Relaxed structures: K2AgBi

One point defect at a time was put into K2AgBi: Ag vacancy; Bi vacancy; Ag-on-Bi antisite. The perfect cell has 32 atoms. Its lattice was held, and the atoms relaxed.

A neutral Ag vacancy in K2AgBi (Cmcm), 32-atom cell, relaxed in PBE (VASP):
{"group": "C2/m", "cell": {"a": 12.963, "b": 21.596, "c": 10.672, "beta": 127.4}, "sites": [["Ag", "2c", 0, 0, 0.5], ["Ag", "4e", 0.25, 0.25, 0], ["Ag", "4g", 0, 0.2481, 0], ["Ag", "4i", 0.2425, 0, 0.5087], ["Bi", "4i", 0.0035, 0.5, 0.7679], ["Bi", "4i", 0.0119, 0, 0.7728], ["Bi", "8j", 0.2392, 0.2516, 0.7294], ["K", "8j", 0.0478, 0.163, 0.3464], ["K", "8j", 0.0496, 0.3361, 0.3436], ["K", "8j", 0.2018, 0.4123, 0.1495], ["K", "8j", 0.2055, 0.0856, 0.1589]]}

A neutral Bi vacancy in K2AgBi (Cmcm), 32-atom cell, spin-polarized, relaxed in PBE (VASP):
{"group": "Fmm2", "cell": {"a": 12.963, "b": 21.596, "c": 16.956}, "sites": [["Ag", "8d", 0.1071, 0, 0.9967], ["Ag", "8d", 0.136, 0, 0.5037], ["Ag", "16e", 0.1227, 0.2484, 0.2485], ["Bi", "4a", 0, 0, 0.6325], ["Bi", "8b", 0.25, 0.25, 0.1142], ["Bi", "8c", 0, 0.2494, 0.8853], ["Bi", "8d", 0.2486, 0, 0.3629], ["K", "8c", 0, 0.0862, 0.8265], ["K", "8c", 0, 0.0869, 0.3382], ["K", "8c", 0, 0.1565, 0.0727], ["K", "8c", 0, 0.1663, 0.5776], ["K", "16e", 0.244, 0.0881, 0.6741], ["K", "16e", 0.2491, 0.1636, 0.9215]]}

A neutral Ag-on-Bi antisite in K2AgBi (Cmcm), 32-atom cell, relaxed in PBE (VASP):
{"group": "Fmm2", "cell": {"a": 12.963, "b": 21.596, "c": 16.956}, "sites": [["Ag", "4a", 0, 0, 0.1416], ["Ag", "8d", 0.1116, 0, 0.9987], ["Ag", "8d", 0.1299, 0, 0.5021], ["Ag", "16e", 0.1219, 0.2489, 0.2487], ["Bi", "4a", 0, 0, 0.634], ["Bi", "8b", 0.25, 0.25, 0.1152], ["Bi", "8c", 0, 0.2494, 0.8859], ["Bi", "8d", 0.2497, 0, 0.865], ["K", "8c", 0, 0.0863, 0.3311], ["K", "8c", 0, 0.087, 0.8256], ["K", "8c", 0, 0.1584, 0.0744], ["K", "8c", 0, 0.165, 0.5773], ["K", "16e", 0.2483, 0.0864, 0.6729], ["K", "16e", 0.25, 0.1637, 0.9219]]}
